Relaxed structures: Sr2CoVO6

In Sr2CoVO6, every Co atom was replaced by Al, Ti or Cr. Each began in the structure of Sr2CoVO6, and the atoms and the lattice relaxed within its symmetry.

Sr2AlVO6 (P4/mmm), unstable to distortion according to a learned potential, relaxed in PBEsol (Quantum ESPRESSO):
{"group": "P4/mmm", "cell": {"a": 3.792, "c": 7.61}, "sites": [["Al", "1c", 0.5, 0.5, 0], ["O", "2e", 0, 0.5, 0.5], ["O", "2f", 0, 0.5, 0], ["O", "2h", 0.5, 0.5, 0.2596], ["Sr", "2g", 0, 0, 0.2352], ["V", "1d", 0.5, 0.5, 0.5]]}

Sr2TiVO6 (P4/mmm), spin-polarized, unstable to distortion according to a learned potential, relaxed in PBEsol (Quantum ESPRESSO):
{"group": "P4/mmm", "cell": {"a": 3.852, "c": 7.721}, "sites": [["O", "2e", 0, 0.5, 0.5], ["O", "2f", 0, 0.5, 0], ["O", "2h", 0.5, 0.5, 0.254], ["Sr", "2g", 0, 0, 0.2515], ["Ti", "1c", 0.5, 0.5, 0], ["V", "1d", 0.5, 0.5, 0.5]]}
